MnPdNi6 (P4/mmm)

This crystal was derived from MnFeNi6 (P4/mmm; itself made from Ni3Fe by substitution) by replacing Fe by Pd.

VASP relaxed the cell in PBE, with PBE PAW potentials (Mn_pv, Ni, Pd), a 500 eV cutoff, Gaussian smearing of 0.1 eV. That geometry also served for all-electron LDA (FLEUR). A copy was also relaxed with the machine-learned potential MACE-MPA-0.

Computing times, on virtual CPUs of a shared server
Method | k-points | One run
PBE (VASP) | 11×11×6 | not given
LDA (FLEUR) | 11×11×6 | 7.8 min on 8 CPUs
MACE-MPA-0 | n/a | under 1 s on 1 CPU
One run is the wall time to compute the 8-atom cell from scratch, at fixed geometry with those k-points, plus any analysis of its bands, orbitals and charges, which differs between methods.

The density of states is a broadened average over interpolated bands, and can be 20% or more from the value at the Fermi level itself. The formation energy's elemental references include antiferromagnetic fcc Mn. Bulk MnPdNi6 was computed with parallel spins. At its relaxed geometry under PBE, one antiparallel start ends about 35 meV per magnetic atom higher, and no other order was tried.

The crystal is tetragonal (P4/mmm). Its primitive cell in fractional coordinates:
a, b, c = 3.606, 3.606, 7.234 Å; α, β, γ = 90°, 90°, 90°
Mn 0 0 0
Pd 0 0 0.5
Ni 0 0.5 0.2432
Ni 0.5 0.5 0
Ni 0.5 0 0.2432
Ni 0 0.5 0.7568
Ni 0.5 0.5 0.5
Ni 0.5 0 0.7568

Property | Method and value
Formation energy (eV/atom) | PBE gives −0.032, MACE-MPA-0 gives −0.030
Spin moment per atom (μB) | PBE gives 0.91, LDA gives 0.81
Volume per atom (Å³) | PBE gives 11.76, MACE-MPA-0 gives 11.78
Bulk modulus (GPa) | MACE-MPA-0 gives 184
Density of states at E_F (states/eV per atom) | PBE gives 1.36, LDA gives 1.63

It has no band gap in PBE, and the states at the Fermi level are mainly Ni d.

At 0 K, MACE-MPA-0 finds no imaginary vibration in a supercell of 32 atoms.